Crystal record: CdSn3Mg2O6 (P4mm)

This crystal was modelled from CdSn3Zn2O6 (P4mm; itself made from SnO by substitution) by replacing Zn by Mg.

Structure relaxed by PBE+D3(BJ) in the program VASP. Also run on that structure: the hybrid HSE06@PBE (GPAW).

Computing times, on virtual CPUs of a shared server
Method | k-points | One run
PBE+D3(BJ) (VASP) | 8×8×3 | not given
HSE06@PBE (GPAW) | 4×4×2 | 5.7 min on 6 CPUs
One run is the wall time to compute the 12-atom cell from scratch, at fixed geometry with those k-points, plus any analysis of its bands, orbitals and charges, which differs between methods.

A machine-learned potential finds that this structure, once disturbed, distorts and gains at least 108 meV per atom.

Band gap (eV): PBE+D3(BJ) gives 0.61, HSE06@PBE gives 1.92
Formation energy (eV/atom): PBE+D3(BJ) gives −1.534
Volume per atom (Å³): PBE+D3(BJ) gives 15.67
Harmonic-mean electron mass (m_e): PBE+D3(BJ) gives 0.752
Harmonic-mean hole mass (m_e): PBE+D3(BJ) gives 1.20

In PBE+D3(BJ) the gap is indirect; the valence edge is mainly O p; the conduction edge is mainly Sn s, O p and Sn p.

data_CdSn3Mg2O6
_symmetry_space_group_name_H-M 'P4mm'
_symmetry_Int_Tables_number 99
_cell_length_a 3.958
_cell_length_b 3.958
_cell_length_c 12.003
_cell_angle_alpha 90
_cell_angle_beta 90
_cell_angle_gamma 90
loop_
_atom_site_label
_atom_site_fract_x
_atom_site_fract_y
_atom_site_fract_z
O1 0 0.5 0.0424
O2 0 0.5 0.328
O3 0 0.5 0.6607
Mg1 0 0 0.0716
Mg2 0 0 0.3547
Cd1 0.5 0.5 0.2478
Sn1 0.5 0.5 0.5634
Sn2 0 0 0.7522
Sn3 0.5 0.5 0.9482

Mg has 4 O at 2.00 to 2.01 Å; Cd has 4 O at 2.20 Å; Sn has 4 O at 2.26 to 2.30 Å.